Relaxed structures: Eu3Cu2Zn2P4

One point defect at a time was put into Eu3Cu2Zn2P4: P-on-Cu antisite; P-on-Zn antisite; Eu vacancy (next to 3 Cu, 6 P and 3 Zn). The perfect cell has 33 atoms. Its lattice was held, and the atoms relaxed.

Eu3Cu2Zn2P4 (P-3m1), spin-polarized, relaxed in PBEsol:
{"group": "P-3m1", "cell": {"a": 4.002, "c": 14.745}, "sites": [["Cu", "2d", "1/3", "2/3", 0.1363], ["Eu", "1a", 0, 0, 0], ["Eu", "2c", 0, 0, 0.2712], ["P", "2d", "1/3", "2/3", 0.3924], ["P", "2d", "1/3", "2/3", 0.864], ["Zn", "2d", "1/3", "2/3", 0.562]]}

A neutral P-on-Cu antisite in Eu3Cu2Zn2P4 (P-3m1), 33-atom cell, spin-polarized, relaxed in PBEsol:
{"group": "P31m", "cell": {"a": 6.931, "c": 14.745}, "sites": [["Cu", "2b", "1/3", "2/3", 0.1361], ["Cu", "3c", 0, 0.335, 0.8647], ["Eu", "3c", 0, 0.6666, 0.7289], ["Eu", "3c", 0, 0.6785, 0.0007], ["Eu", "3c", 0, 0.6807, 0.2703], ["P", "1a", 0, 0, 0.1346], ["P", "1a", 0, 0, 0.3979], ["P", "1a", 0, 0, 0.8606], ["P", "2b", "1/3", "2/3", 0.3902], ["P", "2b", "1/3", "2/3", 0.8654], ["P", "3c", 0, 0.3346, 0.608], ["P", "3c", 0, 0.3557, 0.1358], ["Zn", "1a", 0, 0, 0.5641], ["Zn", "2b", "1/3", "2/3", 0.5609], ["Zn", "3c", 0, 0.3371, 0.4377]]}

A neutral P-on-Zn antisite in Eu3Cu2Zn2P4 (P-3m1), 33-atom cell, spin-polarized, relaxed in PBEsol:
{"group": "P31m", "cell": {"a": 6.931, "c": 14.745}, "sites": [["Cu", "1a", 0, 0, 0.1379], ["Cu", "2b", "1/3", "2/3", 0.1365], ["Cu", "3c", 0, 0.3349, 0.8632], ["Eu", "3c", 0, 0.6672, 0.2721], ["Eu", "3c", 0, 0.6673, 0.0002], ["Eu", "3c", 0, 0.6751, 0.7281], ["P", "1a", 0, 0, 0.3864], ["P", "1a", 0, 0, 0.5943], ["P", "1a", 0, 0, 0.8675], ["P", "2b", "1/3", "2/3", 0.39], ["P", "2b", "1/3", "2/3", 0.8636], ["P", "3c", 0, 0.3341, 0.1348], ["P", "3c", 0, 0.3455, 0.6047], ["Zn", "2b", "1/3", "2/3", 0.5571], ["Zn", "3c", 0, 0.3284, 0.4367]]}

A neutral Eu vacancy (next to 3 Cu, 6 P and 3 Zn) in Eu3Cu2Zn2P4 (P-3m1), 33-atom cell, spin-polarized, relaxed in PBEsol:
{"group": "P31m", "cell": {"a": 6.931, "c": 14.745}, "sites": [["Cu", "3c", 0, 0.325, 0.1414], ["Cu", "3c", 0, 0.667, 0.8652], ["Eu", "1a", 0, 0, 0.005], ["Eu", "1a", 0, 0, 0.7281], ["Eu", "2b", "1/3", "2/3", 0.0035], ["Eu", "2b", "1/3", "2/3", 0.2728], ["Eu", "2b", "1/3", "2/3", 0.7277], ["P", "3c", 0, 0.3323, 0.3915], ["P", "3c", 0, 0.3334, 0.865], ["P", "3c", 0, 0.6614, 0.1318], ["P", "3c", 0, 0.6677, 0.6093], ["Zn", "3c", 0, 0.3354, 0.5582], ["Zn", "3c", 0, 0.6679, 0.4336]]}
